Relaxed structures: MgZn5O6

A uniaxial stress strained MgZn5O6 along [1-100]. Positive strain is tensile. The atoms and the rest of the lattice relaxed, so that the only stress is the imposed one.

MgZn5O6 (P3m1), -2% uniaxial strain along [1-100], relaxed in r2SCAN (VASP):
{"group": "Cm", "cell": {"a": 5.511, "b": 3.277, "c": 15.679, "beta": 90.01}, "sites": [["Mg", "2a", 0.3319, 0, 0.6654], ["O", "2a", 0.1697, 0.5, 0.2934], ["O", "2a", 0.1698, 0.5, 0.6277], ["O", "2a", 0.1705, 0.5, 0.9596], ["O", "2a", 0.3296, 0, 0.1266], ["O", "2a", 0.33, 0, 0.4605], ["O", "2a", 0.33, 0, 0.7912], ["Zn", "2a", 0.1681, 0.5, 0.1671], ["Zn", "2a", 0.1685, 0.5, 0.8333], ["Zn", "2a", 0.1686, 0.5, 0.5015], ["Zn", "2a", 0.3312, 0, 0.334], ["Zn", "2a", 0.332, 0, 0.0004]]}

MgZn5O6 (P3m1), -2% uniaxial strain along [1-100], relaxed in PBEsol (Quantum ESPRESSO) (doubtful):
{"group": "Cm", "cell": {"a": 5.503, "b": 3.272, "c": 15.646, "beta": 90.02}, "sites": [["Mg", "2a", 0.3318, 0, 0.6653], ["O", "2a", 0.1698, 0.5, 0.6273], ["O", "2a", 0.17, 0.5, 0.9596], ["O", "2a", 0.1703, 0.5, 0.2935], ["O", "2a", 0.3295, 0, 0.7917], ["O", "2a", 0.3298, 0, 0.1265], ["O", "2a", 0.3301, 0, 0.4605], ["Zn", "2a", 0.168, 0.5, 0.8334], ["Zn", "2a", 0.1684, 0.5, 0.1672], ["Zn", "2a", 0.1687, 0.5, 0.5014], ["Zn", "2a", 0.3315, 0, 0.0001], ["Zn", "2a", 0.3319, 0, 0.3341]]}

MgZn5O6 (P3m1), -1% uniaxial strain along [1-100], relaxed in r2SCAN (VASP):
{"group": "Cm", "cell": {"a": 5.567, "b": 3.261, "c": 15.642, "beta": 90.01}, "sites": [["Mg", "2a", 0.3327, 0, 0.6652], ["O", "2a", 0.1679, 0.5, 0.2936], ["O", "2a", 0.1683, 0.5, 0.6279], ["O", "2a", 0.1683, 0.5, 0.9598], ["O", "2a", 0.3314, 0, 0.1268], ["O", "2a", 0.3319, 0, 0.7914], ["O", "2a", 0.332, 0, 0.4607], ["Zn", "2a", 0.1672, 0.5, 0.1669], ["Zn", "2a", 0.1677, 0.5, 0.833], ["Zn", "2a", 0.1679, 0.5, 0.5013], ["Zn", "2a", 0.332, 0, 0.3338], ["Zn", "2a", 0.3325, 0, 0.0002]]}

MgZn5O6 (P3m1), -1% uniaxial strain along [1-100], relaxed in PBEsol (Quantum ESPRESSO) (doubtful):
{"group": "Cm", "cell": {"a": 5.56, "b": 3.256, "c": 15.606, "beta": 90.01}, "sites": [["Mg", "2a", 0.3326, 0, 0.6651], ["O", "2a", 0.1682, 0.5, 0.6275], ["O", "2a", 0.1683, 0.5, 0.9598], ["O", "2a", 0.1684, 0.5, 0.2937], ["O", "2a", 0.3315, 0, 0.7919], ["O", "2a", 0.3317, 0, 0.1267], ["O", "2a", 0.3318, 0, 0.4607], ["Zn", "2a", 0.1674, 0.5, 0.8332], ["Zn", "2a", 0.1675, 0.5, 0.1669], ["Zn", "2a", 0.1676, 0.5, 0.5012], ["Zn", "2a", 0.3325, 0, 0.9999], ["Zn", "2a", 0.3326, 0, 0.3339]]}

MgZn5O6 (P3m1), +1% uniaxial strain along [1-100], relaxed in r2SCAN (VASP):
{"group": "Cm", "cell": {"a": 5.68, "b": 3.234, "c": 15.549, "beta": 90.0}, "sites": [["Mg", "2a", 0.1654, 0.5, 0.3352], ["O", "2a", 0.164, 0.5, 0.2079], ["O", "2a", 0.1649, 0.5, 0.5388], ["O", "2a", 0.1652, 0.5, 0.8727], ["O", "2a", 0.3341, 0, 0.3717], ["O", "2a", 0.3359, 0, 0.0397], ["O", "2a", 0.3359, 0, 0.7058], ["Zn", "2a", 0.1671, 0.5, 0.6667], ["Zn", "2a", 0.1672, 0.5, 0.0005], ["Zn", "2a", 0.3327, 0, 0.1674], ["Zn", "2a", 0.3337, 0, 0.4994], ["Zn", "2a", 0.3339, 0, 0.8336]]}

MgZn5O6 (P3m1), +1% uniaxial strain along [1-100], relaxed in PBEsol (Quantum ESPRESSO) (doubtful):
{"group": "Cm", "cell": {"a": 5.672, "b": 3.228, "c": 15.522, "beta": 90.01}, "sites": [["Mg", "2a", 0.1659, 0.5, 0.6646], ["O", "2a", 0.165, 0.5, 0.7924], ["O", "2a", 0.1651, 0.5, 0.1273], ["O", "2a", 0.1652, 0.5, 0.4612], ["O", "2a", 0.3347, 0, 0.6279], ["O", "2a", 0.3349, 0, 0.9603], ["O", "2a", 0.335, 0, 0.2943], ["Zn", "2a", 0.1658, 0.5, 0.9995], ["Zn", "2a", 0.1659, 0.5, 0.3334], ["Zn", "2a", 0.334, 0, 0.8327], ["Zn", "2a", 0.3342, 0, 0.1665], ["Zn", "2a", 0.3343, 0, 0.5006]]}

MgZn5O6 (P3m1), +2% uniaxial strain along [1-100], relaxed in r2SCAN (VASP):
{"group": "Cm", "cell": {"a": 5.736, "b": 3.221, "c": 15.501, "beta": 90.01}, "sites": [["Mg", "2a", 0.1633, 0.5, 0.6646], ["O", "2a", 0.1614, 0.5, 0.7923], ["O", "2a", 0.1621, 0.5, 0.4615], ["O", "2a", 0.1651, 0.5, 0.1275], ["O", "2a", 0.334, 0, 0.6286], ["O", "2a", 0.3384, 0, 0.2945], ["O", "2a", 0.3387, 0, 0.9605], ["Zn", "2a", 0.1675, 0.5, 0.3331], ["Zn", "2a", 0.168, 0.5, 0.9992], ["Zn", "2a", 0.3321, 0, 0.8323], ["Zn", "2a", 0.3331, 0, 0.5004], ["Zn", "2a", 0.3362, 0, 0.1661]]}

MgZn5O6 (P3m1), +2% uniaxial strain along [1-100], relaxed in PBEsol (Quantum ESPRESSO) (doubtful):
{"group": "Cm", "cell": {"a": 5.728, "b": 3.214, "c": 15.469, "beta": 90.01}, "sites": [["Mg", "2a", 0.1652, 0.5, 0.6643], ["O", "2a", 0.1634, 0.5, 0.7927], ["O", "2a", 0.1636, 0.5, 0.1276], ["O", "2a", 0.1638, 0.5, 0.4615], ["O", "2a", 0.336, 0, 0.6281], ["O", "2a", 0.3363, 0, 0.9606], ["O", "2a", 0.3365, 0, 0.2946], ["Zn", "2a", 0.165, 0.5, 0.9992], ["Zn", "2a", 0.1652, 0.5, 0.3331], ["Zn", "2a", 0.3347, 0, 0.8324], ["Zn", "2a", 0.335, 0, 0.1662], ["Zn", "2a", 0.3352, 0, 0.5003]]}

MgZn5O6 (P3m1), +2% uniaxial strain along [1-100], other dimensions held, relaxed in r2SCAN (VASP):
{"group": "Cm", "cell": {"a": 5.736, "b": 3.247, "c": 15.593, "beta": 90.0}, "sites": [["Mg", "2a", 0.1645, 0.5, 0.3353], ["O", "2a", 0.1627, 0.5, 0.2077], ["O", "2a", 0.1638, 0.5, 0.5387], ["O", "2a", 0.165, 0.5, 0.8725], ["O", "2a", 0.334, 0, 0.3717], ["O", "2a", 0.3371, 0, 0.0395], ["O", "2a", 0.3373, 0, 0.7056], ["Zn", "2a", 0.1676, 0.5, 0.0006], ["Zn", "2a", 0.1677, 0.5, 0.6669], ["Zn", "2a", 0.3321, 0, 0.1675], ["Zn", "2a", 0.3335, 0, 0.4996], ["Zn", "2a", 0.3347, 0, 0.8337]]}

MgZn5O6 (P3m1), +2% uniaxial strain along [1-100], other dimensions held, relaxed in PBEsol (Quantum ESPRESSO) (doubtful):
{"group": "Cm", "cell": {"a": 5.728, "b": 3.242, "c": 15.568, "beta": 90.0}, "sites": [["Mg", "2a", 0.1657, 0.5, 0.3356], ["O", "2a", 0.1644, 0.5, 0.2074], ["O", "2a", 0.1645, 0.5, 0.8725], ["O", "2a", 0.1647, 0.5, 0.5387], ["O", "2a", 0.3352, 0, 0.3721], ["O", "2a", 0.3354, 0, 0.0395], ["O", "2a", 0.3355, 0, 0.7056], ["Zn", "2a", 0.1655, 0.5, 0.0006], ["Zn", "2a", 0.1657, 0.5, 0.6668], ["Zn", "2a", 0.3343, 0, 0.1674], ["Zn", "2a", 0.3344, 0, 0.8336], ["Zn", "2a", 0.3346, 0, 0.4997]]}
